Relaxed structures: In2Al2NAs3

In In2Al2NAs3, every As atom was replaced by P or Sb. Each began in the structure of In2Al2NAs3, and the atoms and the lattice relaxed within its symmetry.

In2Al2NP3 (Amm2), relaxed in HSE06 (our DFT code):
{"group": "Amm2", "cell": {"a": 3.888, "b": 7.629, "c": 10.76}, "sites": [["Al", "4e", 0.5, 0.2139, 0.612], ["In", "2a", 0, 0, 0.3919], ["In", "2a", 0, 0, 0.8803], ["N", "2b", 0.5, 0, 0.5141], ["P", "2b", 0.5, 0, 0.0199], ["P", "4d", 0, 0.248, 0.7349]]}

In2Al2NSb3 (Amm2), unstable to distortion according to a learned potential, relaxed in PBEsol (our DFT code):
{"group": "Amm2", "cell": {"a": 4.383, "b": 7.162, "c": 13.952}, "sites": [["Al", "4e", 0.5, 0.2259, 0.6081], ["In", "2a", 0, 0, 0.4663], ["In", "2a", 0, 0, 0.857], ["N", "2b", 0.5, 0, 0.552], ["Sb", "2b", 0.5, 0, 0.9792], ["Sb", "4d", 0, 0.2028, 0.2146]]}

In2Al2NSb3 (Amm2), unstable to distortion according to a learned potential, relaxed in HSE06 (our DFT code):
{"group": "Amm2", "cell": {"a": 4.402, "b": 7.13, "c": 14.229}, "sites": [["Al", "4e", 0.5, 0.2273, 0.6078], ["In", "2a", 0, 0, 0.468], ["In", "2a", 0, 0, 0.8566], ["N", "2b", 0.5, 0, 0.5566], ["Sb", "2b", 0.5, 0, 0.9777], ["Sb", "4d", 0, 0.2015, 0.2127]]}

In2Al2NSb3 (Amm2), unstable to distortion according to a learned potential, relaxed in LDA (CP2K):
{"group": "Amm2", "cell": {"a": 4.334, "b": 7.123, "c": 13.802}, "sites": [["Al", "4e", 0.5, 0.2252, 0.6081], ["In", "2a", 0, 0, 0.4647], ["In", "2a", 0, 0, 0.8574], ["N", "2b", 0.5, 0, 0.5515], ["Sb", "2b", 0.5, 0, 0.9803], ["Sb", "4d", 0, 0.2038, 0.2149]]}

In2Al2NP3 (Amm2), held on the lattice of In2Al2NAs3, relaxed in r2SCAN (our DFT code):
{"group": "Amm2", "cell": {"a": 4.012, "b": 7.857, "c": 11.045}, "sites": [["Al", "4e", 0.5, 0.2138, 0.6123], ["In", "2a", 0, 0, 0.3903], ["In", "2a", 0, 0, 0.8803], ["N", "2b", 0.5, 0, 0.518], ["P", "2b", 0.5, 0, 0.0173], ["P", "4d", 0, 0.2453, 0.7347]]}

In2Al2NP3 (Amm2), held on the lattice of In2Al2NAs3, relaxed in PBEsol (our DFT code):
{"group": "Amm2", "cell": {"a": 4.001, "b": 7.887, "c": 10.928}, "sites": [["Al", "4e", 0.5, 0.2126, 0.6116], ["In", "2a", 0, 0, 0.3904], ["In", "2a", 0, 0, 0.881], ["N", "2b", 0.5, 0, 0.5159], ["P", "2b", 0.5, 0, 0.0196], ["P", "4d", 0, 0.245, 0.7349]]}

In2Al2NP3 (Amm2), held on the lattice of In2Al2NAs3, relaxed in HSE06 (our DFT code):
{"group": "Amm2", "cell": {"a": 4.011, "b": 7.862, "c": 11.011}, "sites": [["Al", "4e", 0.5, 0.2134, 0.6123], ["In", "2a", 0, 0, 0.3899], ["In", "2a", 0, 0, 0.8806], ["N", "2b", 0.5, 0, 0.517], ["P", "2b", 0.5, 0, 0.0175], ["P", "4d", 0, 0.2452, 0.7352]]}
